Relaxed structures: ZrTiC

In ZrTiC, every C atom was replaced by Si or Ge. Each began in the structure of ZrTiC, and the atoms and the lattice relaxed within its symmetry.

ZrTiC (R3m), relaxed in LDA (VASP):
{"group": "R3m", "cell": {"a": 3.166, "c": 14.957}, "sites": [["C", "3a", 0, 0, 0.5076], ["Ti", "3a", 0, 0, 0.2425], ["Zr", "3a", 0, 0, 0.7499]]}

ZrTiSi (R3m), unstable to distortion according to a learned potential, relaxed in PBEsol (our DFT code):
{"group": "R3m", "cell": {"a": 3.645, "c": 14.84}, "sites": [["Si", "3a", 0, 0, 0.5069], ["Ti", "3a", 0, 0, 0.258], ["Zr", "3a", 0, 0, 0.7351]]}

ZrTiSi (R3m), unstable to distortion according to a learned potential, relaxed in LDA (VASP):
{"group": "R3m", "cell": {"a": 3.616, "c": 14.735}, "sites": [["Si", "3a", 0, 0, 0.507], ["Ti", "3a", 0, 0, 0.2586], ["Zr", "3a", 0, 0, 0.7344]]}

ZrTiSi (R3m), unstable to distortion according to a learned potential, relaxed in PBE (CP2K):
{"group": "R3m", "cell": {"a": 3.694, "c": 14.996}, "sites": [["Si", "3a", 0, 0, 0.4929], ["Ti", "3a", 0, 0, 0.7427], ["Zr", "3a", 0, 0, 0.2643]]}

ZrTiGe (R3m), unstable to distortion according to a learned potential, relaxed in PBEsol (our DFT code):
{"group": "R3m", "cell": {"a": 3.674, "c": 15.113}, "sites": [["Ge", "3a", 0, 0, 0.5071], ["Ti", "3a", 0, 0, 0.2591], ["Zr", "3a", 0, 0, 0.7337]]}

ZrTiGe (R3m), unstable to distortion according to a learned potential, relaxed in LDA (VASP):
{"group": "R3m", "cell": {"a": 3.643, "c": 15.024}, "sites": [["Ge", "3a", 0, 0, 0.5073], ["Ti", "3a", 0, 0, 0.2597], ["Zr", "3a", 0, 0, 0.733]]}

ZrTiGe (R3m), unstable to distortion according to a learned potential, relaxed in PBE (CP2K):
{"group": "R3m", "cell": {"a": 3.732, "c": 15.313}, "sites": [["Ge", "3a", 0, 0, 0.5073], ["Ti", "3a", 0, 0, 0.2588], ["Zr", "3a", 0, 0, 0.7339]]}
